SrPbIr2O6 (Pmn21)

This crystal was modelled from SrPbRu2O6 (Pmn21; itself made from SrRuO3 by substitution) by replacing Ru by Ir.

Method
PBE: plane-wave DFT, gave the structure
SevenNet-l3i5: machine-learned potential, relaxed for itself
r2SCAN: meta-GGA DFT, relaxed for itself

Computing times, on virtual CPUs of a shared Intel Xeon (Granite Rapids) server
Method | k-points | One run
PBE | 4×5×5 | 1.9 min on 1 CPU
r2SCAN | 4×5×5 | 2.8 min on 1 CPU
HSE06 | 2×3×3 | 4.9 min on 2 CPUs
SevenNet-l3i5 | n/a | 1.5 s on 1 CPU
One run is the wall time to compute the 20-atom cell from scratch, at fixed geometry with those k-points, plus any analysis of its bands, orbitals and charges, which differs between methods.

Structure
data_SrPbIr2O6
_symmetry_space_group_name_H-M 'Pmn21'
_symmetry_Int_Tables_number 31
_cell_length_a 7.935
_cell_length_b 5.701
_cell_length_c 5.617
_cell_angle_alpha 90
_cell_angle_beta 90
_cell_angle_gamma 90
loop_
_atom_site_label
_atom_site_fract_x
_atom_site_fract_y
_atom_site_fract_z
O1 0.2921 0.46 0.2894
O2 0.2027 0.0372 0.7119
O3 0 0.7199 0.415
O4 0 0.212 0.0842
Sr1 0 0.2922 0.5091
Ir1 0.2496 0.2469 0.9995
Pb1 0 0.7833 0.9901

Sr has 8 O at 2.43 to 2.79 Å; Ir has 6 O at 2.04 to 2.07 Å; Pb has 8 O at 2.41 to 2.86 Å.

Stability
At 0 K, SevenNet-l3i5 finds no imaginary vibration in a supercell of 80 atoms.

Properties
Formation energy (eV/atom): PBE gives −1.168, SevenNet-l3i5 gives −1.164, r2SCAN gives −1.352
Volume per atom (Å³): PBE gives 12.71, SevenNet-l3i5 gives 12.83, r2SCAN gives 12.36
Bulk modulus (GPa): SevenNet-l3i5 gives 174

It has no band gap in PBE.